Computed properties of NaAgLi2ZrO4 (Cm)

NaAgLi2ZrO4 was modelled from Na2Li2ZrO4 (C2/m) by replacing 50% of the Na by Ag in an ordered pattern.

How was it computed?
Structure relaxed by r2SCAN in our DFT code. Also run on that structure: the hybrid HSE06 (VASP). Relaxed separately: PBEsol (our DFT code).

Computing times, on virtual CPUs of a shared Intel Xeon server
Method | k-points | One run
r2SCAN (our DFT code) | 9×9×9 | 5.2 min on 1 CPU
PBEsol (our DFT code) | 9×9×9 | 3 min on 1 CPU
r2SCAN+D3(BJ)-ATM (our DFT code) | 9×9×9 | 2.8 min on 1 CPU
RS-DDH (VASP) | 5×5×5 | not given
HSE06 (VASP) | 5×5×5 | not given
RPA@r2SCAN (VASP) | n/a | not given
One run is the wall time to compute the 9-atom cell from scratch, at fixed geometry with those k-points, plus any analysis of its bands, orbitals and charges, which differs between methods. One run of RS-DDH (VASP) leaves out the run for its permittivity. The RPA's time for a cell covers about twenty starts of its program, on the primitive cell and several k-meshes, which count as one run.

A machine-learned potential finds that this structure, once disturbed, distorts and gains at least 38 meV per atom.

Where are the atoms?
Monoclinic, Cm (No. 8), with a = 11.049 Å, b = 3.234 Å, c = 7.711 Å, β = 127.0°
Li 2a (0.6519, 0, 0.386), 2a (0.3427, 0, 0.611)
O 2a (0.7870, 0, 0.698), 2a (0.2094, 0, 0.304), 2a (0.5553, 0, 0.873), 2a (0.4409, 0, 0.114)
Ag 2a (0.8399, 0, 0.242)
Na 2a (0.1752, 0, 0.781)
Zr 2a (0.9976, 0, 0.992)

Na has 5 O at 2.35 to 2.47 Å; Zr has 6 O at 2.05 to 2.14 Å.

What does the calculation predict?
Property | r2SCAN | HSE06 | PBEsol
Band gap (eV) | 1.95 | 3.02 | 1.49
Formation energy (eV/atom) | −2.194 | n/a | −2.032
Volume per atom (Å³) | 12.22 | n/a | 12.12
Mean static permittivity | 13.4 | n/a | 14.5
Harmonic-mean electron mass (m_e) | 0.610 | n/a | 0.571
Mean electronic permittivity | 3.82 | n/a | 4.22

In r2SCAN the gap is indirect; the valence edge is mainly O p and Ag d. The hybrid RS-DDH in the program VASP disagrees on the band gap, giving 3.89 eV.

What is known of its stability?
At 0 K, r2SCAN finds no imaginary vibration at the zone centre, though PBEsol finds it unstable against strain. The RPA's numerical error is about 5 meV per atom in a crystal with a clear gap and 15 in one without, or at times three times that, so it doesn't resolve smaller differences. In RPA@r2SCAN (VASP), at the r2SCAN geometry, this crystal's formation energy from the elements is −2.207 eV/atom.